Crystal record: NaLiIn2O4 (C2221)

NaLiIn2O4 was built from NaLiGa2O4 (C2221; itself made from LiAlO2 by substitution) by replacing Ga by In.

VASP relaxed the cell in PBE, with PBE PAW potentials (Li_sv, O, Na_pv, In_d), a 520 eV cutoff, Gaussian smearing of 0.02 eV. That geometry also served for the hybrid HSE06@PBE (GPAW). A copy was also relaxed with the machine-learned potential SevenNet-0+D3(BJ).

Computing times, on virtual CPUs of a shared server
Method | k-points | One run
PBE (VASP) | 4×4×4 | not given
mBJ (VASP) | 4×4×4 | not given
HSE06@PBE (GPAW) | 3×3×2 | 3.3 min on 6 CPUs
SevenNet-0+D3(BJ) | n/a | under 1 s on 1 CPU
One run is the wall time to compute the 16-atom cell from scratch, at fixed geometry with those k-points, plus any analysis of its bands, orbitals and charges, which differs between methods.

Band gap (eV): PBE gives 1.62, HSE06@PBE gives 2.98
Formation energy (eV/atom): PBE gives −1.600, SevenNet-0+D3(BJ) gives −1.676
Volume per atom (Å³): PBE gives 15.53, SevenNet-0+D3(BJ) gives 15.05
Bulk modulus (GPa): SevenNet-0+D3(BJ) gives 61
Harmonic-mean electron mass (m_e): PBE gives 0.332

In PBE the gap is direct; the valence edge is mainly O p.

At 0 K, SevenNet-0+D3(BJ) finds no imaginary vibration in a supercell of 64 atoms.

The crystal is orthorhombic (C2221). Its primitive cell in fractional coordinates:
a, b, c = 5.934, 5.934, 7.067 Å; α, β, γ = 90°, 90°, 93.3°
Li 0.6834 0.6834 0
Li 0.3166 0.3166 0.5
O 0.6811 0.3358 0.9823
O 0.2142 0.1725 0.2494
O 0.8275 0.7858 0.2506
O 0.7858 0.8275 0.7494
O 0.1725 0.2142 0.7506
O 0.3358 0.6811 0.0177
O 0.6642 0.3189 0.5177
O 0.3189 0.6642 0.4823
Na 0.8131 0.1869 0.25
Na 0.1869 0.8131 0.75
In 0.1826 0.8174 0.25
In 0.6713 0.6713 0.5
In 0.3287 0.3287 0
In 0.8174 0.1826 0.75